Relaxed structures: MgPbCdSnTe4

In MgPbCdSnTe4, every Cd atom was replaced by Be, Zn or Hg. Each began in the structure of MgPbCdSnTe4, and the atoms and the lattice relaxed within its symmetry.

MgPbCdSnTe4 (P2/m), relaxed in SG4 (VASP):
{"group": "P2/m", "cell": {"a": 7.503, "b": 4.357, "c": 7.567, "beta": 109.66}, "sites": [["Cd", "1f", 0, 0.5, 0.5], ["Mg", "1a", 0, 0, 0], ["Pb", "1e", 0.5, 0.5, 0], ["Sn", "1g", 0.5, 0, 0.5], ["Te", "2m", 0.2275, 0, 0.7418], ["Te", "2n", 0.2301, 0.5, 0.2436]]}

MgPbBeSnTe4 (P2/m), unstable to distortion according to a learned potential, relaxed in PBEsol (our DFT code):
{"group": "P2/m", "cell": {"a": 7.34, "b": 4.185, "c": 7.427, "beta": 108.67}, "sites": [["Be", "1e", 0.5, 0.5, 0], ["Mg", "1a", 0, 0, 0], ["Pb", "1f", 0, 0.5, 0.5], ["Sn", "1g", 0.5, 0, 0.5], ["Te", "2m", 0.2822, 0, 0.7945], ["Te", "2n", 0.2581, 0.5, 0.216]]}

MgPbBeSnTe4 (P2/m), unstable to distortion according to a learned potential, relaxed in SG4 (VASP):
{"group": "P2/m", "cell": {"a": 7.308, "b": 4.156, "c": 7.407, "beta": 108.51}, "sites": [["Be", "1e", 0.5, 0.5, 0], ["Mg", "1a", 0, 0, 0], ["Pb", "1f", 0, 0.5, 0.5], ["Sn", "1g", 0.5, 0, 0.5], ["Te", "2m", 0.2833, 0, 0.7955], ["Te", "2n", 0.259, 0.5, 0.2157]]}

MgPbZnSnTe4 (P2/m), unstable to distortion according to a learned potential, relaxed in SG4 (VASP):
{"group": "P2/m", "cell": {"a": 7.425, "b": 4.261, "c": 7.449, "beta": 109.34}, "sites": [["Mg", "1a", 0, 0, 0], ["Pb", "1f", 0, 0.5, 0.5], ["Sn", "1g", 0.5, 0, 0.5], ["Te", "2m", 0.2708, 0, 0.7838], ["Te", "2n", 0.2503, 0.5, 0.2241], ["Zn", "1e", 0.5, 0.5, 0]]}

MgPbHgSnTe4 (P2/m), relaxed in SG4 (VASP):
{"group": "P2/m", "cell": {"a": 7.526, "b": 4.345, "c": 7.587, "beta": 110.25}, "sites": [["Hg", "1f", 0, 0.5, 0.5], ["Mg", "1a", 0, 0, 0], ["Pb", "1e", 0.5, 0.5, 0], ["Sn", "1g", 0.5, 0, 0.5], ["Te", "2m", 0.2297, 0, 0.7436], ["Te", "2n", 0.2337, 0.5, 0.2408]]}

MgPbZnSnTe4 (P2/m), held on the lattice of MgPbCdSnTe4, relaxed in r2SCAN (our DFT code):
{"group": "P2/m", "cell": {"a": 7.655, "b": 4.418, "c": 7.665, "beta": 109.53}, "sites": [["Mg", "1a", 0, 0, 0], ["Pb", "1e", 0.5, 0.5, 0], ["Sn", "1g", 0.5, 0, 0.5], ["Te", "2m", 0.2184, 0, 0.7318], ["Te", "2n", 0.2243, 0.5, 0.2486], ["Zn", "1f", 0, 0.5, 0.5]]}

MgPbZnSnTe4 (P2/m), held on the lattice of MgPbCdSnTe4, relaxed in PBEsol (our DFT code):
{"group": "P2/m", "cell": {"a": 7.537, "b": 4.375, "c": 7.574, "beta": 109.56}, "sites": [["Mg", "1a", 0, 0, 0], ["Pb", "1e", 0.5, 0.5, 0], ["Sn", "1g", 0.5, 0, 0.5], ["Te", "2m", 0.2176, 0, 0.7305], ["Te", "2n", 0.2243, 0.5, 0.2505], ["Zn", "1f", 0, 0.5, 0.5]]}

MgPbZnSnTe4 (P2/m), held on the lattice of MgPbCdSnTe4, relaxed in SG4 (VASP):
{"group": "P2/m", "cell": {"a": 7.502, "b": 4.364, "c": 7.552, "beta": 109.6}, "sites": [["Mg", "1a", 0, 0, 0], ["Pb", "1e", 0.5, 0.5, 0], ["Sn", "1g", 0.5, 0, 0.5], ["Te", "2m", 0.217, 0, 0.7298], ["Te", "2n", 0.2239, 0.5, 0.251], ["Zn", "1f", 0, 0.5, 0.5]]}
